Ga3B4As3Sb4 (Imm2)

Ga3B4As3Sb4 was derived from Ga3Al4As3Sb4 (Imm2; itself made from AlSb by substitution) by replacing Al by B.

How was it computed?
The geometry is from r2SCAN (our DFT code, 500 eV cutoff) under symmetry constraints. Values from PBEsol (our DFT code) and the machine-learned potential PET-OMat-S follow a separate relaxation.

Computing times, on virtual CPUs of a shared Intel Xeon server
Method | k-points | One run
r2SCAN (our DFT code) | 8×8×8 | 7.2 min on 8 CPUs
r2SCAN (VASP) | 8×8×8 | not given
PBEsol (our DFT code) | 8×8×8 | 2.4 min on 6 CPUs
HSE06 (our DFT code) | 8×8×8 | 7.4 min on 16 CPUs
PET-OMat-S | n/a | under 1 s on 1 CPU
One run is the wall time to compute the 14-atom cell from scratch, at fixed geometry with those k-points, plus any analysis of its bands, orbitals and charges, which differs between methods.

The density of states is a broadened average over interpolated bands, and can be 20% or more from the value at the Fermi level itself.

Where are the atoms?
The crystal is orthorhombic, Imm2 (No. 44), with a = 3.790 Å, b = 3.823 Å, c = 38.842 Å. Its sites are B 2a (0, 0, 0.8529), 2a (0, 0, 0.6989), 2a (0, 0, 0.1414), 2a (0, 0, 0.5843); Ga 2a (0, 0, 0.0176), 2a (0, 0, 0.4305), 2a (0, 0, 0.2758); As 2b (0, 1/2, 0.1699), 2b (1/2, 0, 0.1128), 2b (0, 1/2, 0.0554); Sb 2b (0, 1/2, 0.4733), 2b (1/2, 0, 0.3859), 2b (0, 1/2, 0.3192), 2b (1/2, 0, 0.2319).

What is known of its stability?
At 0 K, PET-OMat-S finds no imaginary vibration in a supercell of 56 atoms. In r2SCAN it is unstable against its elements.

What does the calculation predict?
Property | Method and value
Formation energy (eV/atom) | r2SCAN gives 0.173, PBEsol gives 0.240, PET-OMat-S gives 0.239
Volume per atom (Å³) | r2SCAN gives 20.10, PBEsol gives 19.78, PET-OMat-S gives 20.64
Bulk modulus (GPa) | PET-OMat-S gives 75
Density of states within 0.4 eV of E_F (states/eV per atom) | r2SCAN gives 0.08, PBEsol gives 0.13

It has no band gap in r2SCAN. It has none in HSE06 either.